Relaxed structures: NbO2

Biaxial strain was applied to NbO2 in the (110) plane. Positive strain is tensile. The atoms and the rest of the lattice relaxed, so that the only stress is the imposed one.

NbO2 (I41/amd), -0.5% biaxial strain in the (110) plane, relaxed in r2SCAN (VASP):
{"group": "Fddd", "origin": 2, "cell": {"a": 5.648, "b": 5.699, "c": 8.756}, "sites": [["Nb", "8b", 0.125, 0.125, 0.625], ["O", "16g", 0.125, 0.125, 0.3801]]}

NbO2 (I41/amd), -0.5% biaxial strain in the (110) plane, relaxed in PBEsol (VASP):
{"group": "Fddd", "origin": 2, "cell": {"a": 5.631, "b": 5.682, "c": 8.665}, "sites": [["Nb", "8b", 0.125, 0.125, 0.625], ["O", "16g", 0.125, 0.125, 0.3788]]}

NbO2 (I41/amd), -0.5% biaxial strain in the (110) plane, relaxed in LDA (SIESTA):
{"group": "Fddd", "origin": 2, "cell": {"a": 5.609, "b": 5.659, "c": 8.567}, "sites": [["Nb", "8b", 0.125, 0.125, 0.625], ["O", "16g", 0.125, 0.125, 0.3774]]}

NbO2 (I41/amd), -1% biaxial strain in the (110) plane, relaxed in r2SCAN (VASP):
{"group": "Fddd", "origin": 2, "cell": {"a": 5.62, "b": 5.721, "c": 8.712}, "sites": [["Nb", "8b", 0.125, 0.125, 0.625], ["O", "16g", 0.125, 0.125, 0.3794]]}

NbO2 (I41/amd), -1% biaxial strain in the (110) plane, relaxed in PBEsol (VASP):
{"group": "Fddd", "origin": 2, "cell": {"a": 5.603, "b": 5.704, "c": 8.621}, "sites": [["Nb", "8b", 0.125, 0.125, 0.625], ["O", "16g", 0.125, 0.125, 0.3781]]}

NbO2 (I41/amd), -1% biaxial strain in the (110) plane, relaxed in LDA (SIESTA):
{"group": "Fddd", "origin": 2, "cell": {"a": 5.581, "b": 5.682, "c": 8.524}, "sites": [["Nb", "8b", 0.125, 0.125, 0.625], ["O", "16g", 0.125, 0.125, 0.3767]]}

NbO2 (I41/amd), -1.5% biaxial strain in the (110) plane, relaxed in r2SCAN (VASP):
{"group": "Fddd", "origin": 2, "cell": {"a": 5.592, "b": 5.744, "c": 8.668}, "sites": [["Nb", "8b", 0.125, 0.125, 0.625], ["O", "16g", 0.125, 0.125, 0.3786]]}

NbO2 (I41/amd), -1.5% biaxial strain in the (110) plane, relaxed in PBEsol (VASP):
{"group": "Fddd", "origin": 2, "cell": {"a": 5.575, "b": 5.728, "c": 8.578}, "sites": [["Nb", "8b", 0.125, 0.125, 0.625], ["O", "16g", 0.125, 0.125, 0.3774]]}

NbO2 (I41/amd), -1.5% biaxial strain in the (110) plane, relaxed in LDA (SIESTA):
{"group": "Fddd", "origin": 2, "cell": {"a": 5.553, "b": 5.706, "c": 8.481}, "sites": [["Nb", "8b", 0.125, 0.125, 0.625], ["O", "16g", 0.125, 0.125, 0.3759]]}

NbO2 (I41/amd), -1.5% biaxial strain in the (110) plane, other dimensions held, relaxed in r2SCAN (VASP):
{"group": "Fddd", "origin": 2, "cell": {"a": 5.592, "b": 5.677, "c": 8.668}, "sites": [["Nb", "8b", 0.125, 0.125, 0.625], ["O", "16g", 0.125, 0.125, 0.3783]]}

NbO2 (I41/amd), -1.5% biaxial strain in the (110) plane, other dimensions held, relaxed in PBEsol (VASP):
{"group": "Fddd", "origin": 2, "cell": {"a": 5.575, "b": 5.66, "c": 8.578}, "sites": [["Nb", "8b", 0.125, 0.125, 0.625], ["O", "16g", 0.125, 0.125, 0.377]]}

NbO2 (I41/amd), -1.5% biaxial strain in the (110) plane, other dimensions held, relaxed in LDA (SIESTA):
{"group": "Fddd", "origin": 2, "cell": {"a": 5.553, "b": 5.637, "c": 8.481}, "sites": [["Nb", "8b", 0.125, 0.125, 0.625], ["O", "16g", 0.125, 0.125, 0.3756]]}
